Relaxed structures: Y3ZnGa2

Biaxial strain was applied to Y3ZnGa2 in the (001) plane. Positive strain is tensile. The atoms and the rest of the lattice relaxed, so that the only stress is the imposed one.

Y3ZnGa2 (I4/mmm), relaxed in r2SCAN (VASP):
{"group": "I4/mmm", "cell": {"a": 5.034, "c": 21.405}, "sites": [["Ga", "4e", 0, 0, 0.0827], ["Ga", "4e", 0, 0, 0.2513], ["Y", "4c", 0, 0.5, 0], ["Y", "8g", 0, 0.5, 0.1662], ["Zn", "4e", 0, 0, 0.4189]]}

Y3ZnGa2 (I4/mmm), relaxed in PBEsol (GPAW):
{"group": "I4/mmm", "cell": {"a": 4.978, "c": 21.135}, "sites": [["Ga", "4e", 0, 0, 0.0826], ["Ga", "4e", 0, 0, 0.2511], ["Y", "4c", 0, 0.5, 0], ["Y", "8g", 0, 0.5, 0.166], ["Zn", "4e", 0, 0, 0.4181]]}

Y3ZnGa2 (I4/mmm), -3% biaxial strain in the (001) plane, relaxed in r2SCAN (VASP):
{"group": "I4/mmm", "cell": {"a": 4.884, "c": 22.244}, "sites": [["Ga", "4e", 0, 0, 0.0832], ["Ga", "4e", 0, 0, 0.2513], ["Y", "4c", 0, 0.5, 0], ["Y", "8g", 0, 0.5, 0.1661], ["Zn", "4e", 0, 0, 0.4186]]}

Y3ZnGa2 (I4/mmm), -3% biaxial strain in the (001) plane, relaxed in PBEsol (GPAW):
{"group": "I4/mmm", "cell": {"a": 4.828, "c": 21.991}, "sites": [["Ga", "4e", 0, 0, 0.0829], ["Ga", "4e", 0, 0, 0.2511], ["Y", "4c", 0, 0.5, 0], ["Y", "8g", 0, 0.5, 0.1659], ["Zn", "4e", 0, 0, 0.4185]]}

Y3ZnGa2 (I4/mmm), -1.5% biaxial strain in the (001) plane, relaxed in r2SCAN (VASP):
{"group": "I4/mmm", "cell": {"a": 4.959, "c": 21.781}, "sites": [["Ga", "4e", 0, 0, 0.0829], ["Ga", "4e", 0, 0, 0.2512], ["Y", "4c", 0, 0.5, 0], ["Y", "8g", 0, 0.5, 0.1661], ["Zn", "4e", 0, 0, 0.4187]]}

Y3ZnGa2 (I4/mmm), -1.5% biaxial strain in the (001) plane, relaxed in PBEsol (GPAW):
{"group": "I4/mmm", "cell": {"a": 4.903, "c": 21.522}, "sites": [["Ga", "4e", 0, 0, 0.0827], ["Ga", "4e", 0, 0, 0.251], ["Y", "4c", 0, 0.5, 0], ["Y", "8g", 0, 0.5, 0.1659], ["Zn", "4e", 0, 0, 0.4184]]}

Y3ZnGa2 (I4/mmm), +1.5% biaxial strain in the (001) plane, relaxed in r2SCAN (VASP):
{"group": "I4/mmm", "cell": {"a": 5.11, "c": 21.075}, "sites": [["Ga", "4e", 0, 0, 0.0828], ["Ga", "4e", 0, 0, 0.2514], ["Y", "4c", 0, 0.5, 0], ["Y", "8g", 0, 0.5, 0.1663], ["Zn", "4e", 0, 0, 0.4183]]}

Y3ZnGa2 (I4/mmm), +1.5% biaxial strain in the (001) plane, relaxed in PBEsol (GPAW):
{"group": "I4/mmm", "cell": {"a": 5.052, "c": 20.818}, "sites": [["Ga", "4e", 0, 0, 0.0827], ["Ga", "4e", 0, 0, 0.2512], ["Y", "4c", 0, 0.5, 0], ["Y", "8g", 0, 0.5, 0.1661], ["Zn", "4e", 0, 0, 0.4178]]}

Y3ZnGa2 (I4/mmm), +3% biaxial strain in the (001) plane, relaxed in r2SCAN (VASP):
{"group": "I4/mmm", "cell": {"a": 5.186, "c": 20.798}, "sites": [["Ga", "4e", 0, 0, 0.0829], ["Ga", "4e", 0, 0, 0.2516], ["Y", "4c", 0, 0.5, 0], ["Y", "8g", 0, 0.5, 0.1664], ["Zn", "4e", 0, 0, 0.418]]}

Y3ZnGa2 (I4/mmm), +3% biaxial strain in the (001) plane, relaxed in PBEsol (GPAW):
{"group": "I4/mmm", "cell": {"a": 5.127, "c": 20.524}, "sites": [["Ga", "4e", 0, 0, 0.0827], ["Ga", "4e", 0, 0, 0.2513], ["Y", "4c", 0, 0.5, 0], ["Y", "8g", 0, 0.5, 0.1663], ["Zn", "4e", 0, 0, 0.4175]]}

Y3ZnGa2 (I4/mmm), +3% biaxial strain in the (001) plane, other dimensions held, relaxed in r2SCAN (VASP):
{"group": "I4/mmm", "cell": {"a": 5.186, "c": 21.401}, "sites": [["Ga", "4e", 0, 0, 0.0827], ["Ga", "4e", 0, 0, 0.2514], ["Y", "4c", 0, 0.5, 0], ["Y", "8g", 0, 0.5, 0.1664], ["Zn", "4e", 0, 0, 0.4188]]}

Y3ZnGa2 (I4/mmm), +3% biaxial strain in the (001) plane, other dimensions held, relaxed in PBEsol (GPAW):
{"group": "I4/mmm", "cell": {"a": 5.127, "c": 21.136}, "sites": [["Ga", "4e", 0, 0, 0.0827], ["Ga", "4e", 0, 0, 0.2513], ["Y", "4c", 0, 0.5, 0], ["Y", "8g", 0, 0.5, 0.1662], ["Zn", "4e", 0, 0, 0.418]]}
